Relaxed structures: GeSnI4

The amount of Ag in a sheet of GeSnI4 was varied, by putting it in place of one Sn atom in cells of 36 and 24 atoms. In each cell the atoms and the in-plane lattice relaxed.

Ag substituting for Sn in a sheet of GeSnI4, 16.7% Ag, relaxed in PBE (GPAW):
36
Lattice="-7.6651 13.1154 0 -7.6651 -13.1154 0 0 0 16.5413" pbc="T T F"
I -10.139 -8.744 6.434
I -10.08 -4.369 6.431
I -2.474 0 6.434
I -10.08 8.741 6.431
I -6.474 -6.578 6.505
I -6.469 -2.219 6.495
I -10.117 0.036 6.503
I -6.481 2.186 6.49
I -10.117 4.336 6.503
I -6.469 6.59 6.495
I -6.474 10.95 6.505
I -6.409 -10.93 6.6
Ge -7.59 -8.783 8.291
Sn -11.498 -6.554 8.271
Ge -7.665 -4.372 8.271
Sn -3.833 -2.189 8.271
Sn -11.498 -2.126 8.271
Ge -15.255 0.04 8.291
Ge -7.741 0.04 8.251
Ag -11.498 2.186 8.271
Sn -3.833 2.186 8.271
Ge -7.741 4.332 8.251
Sn -11.498 6.498 8.271
Ge -7.665 8.744 8.271
I -8.922 2.186 9.941
I -5.214 -8.779 10.038
I -8.861 -6.525 10.046
I -8.856 -2.165 10.036
I -12.879 0.036 10.038
I -8.856 6.537 10.036
I -8.861 10.897 10.046
I -8.849 -10.93 10.051
I -5.25 -4.375 10.111
I -5.191 0 10.107
I -5.191 4.372 10.107
I -5.25 8.746 10.111

Ag substituting for Sn in a sheet of GeSnI4, 25% Ag, relaxed in PBE (GPAW):
24
Lattice="-7.6127 8.7066 0 -7.6127 -8.7066 0 0 0 16.5413" pbc="T T F"
I -10.08 -4.405 6.415
I -2.467 0.052 6.415
I -6.436 -2.283 6.484
I -10.029 0.025 6.497
I -6.376 2.177 6.469
I -10.029 4.328 6.497
I -6.436 6.637 6.484
I -6.378 -6.53 6.603
Ge -7.542 -4.385 8.268
Sn -3.806 -2.216 8.271
Sn -11.419 -2.137 8.271
Ge -15.154 0.032 8.268
Ge -7.684 0.032 8.273
Ag -11.419 2.177 8.271
Sn -3.806 2.177 8.271
Ge -7.684 4.321 8.273
I -8.848 2.177 9.938
I -5.197 -4.379 10.044
I -12.809 0.025 10.044
I -8.849 -6.53 10.072
I -8.789 -2.07 10.058
I -5.146 0.052 10.127
I -5.146 4.301 10.127
I -8.789 6.423 10.058
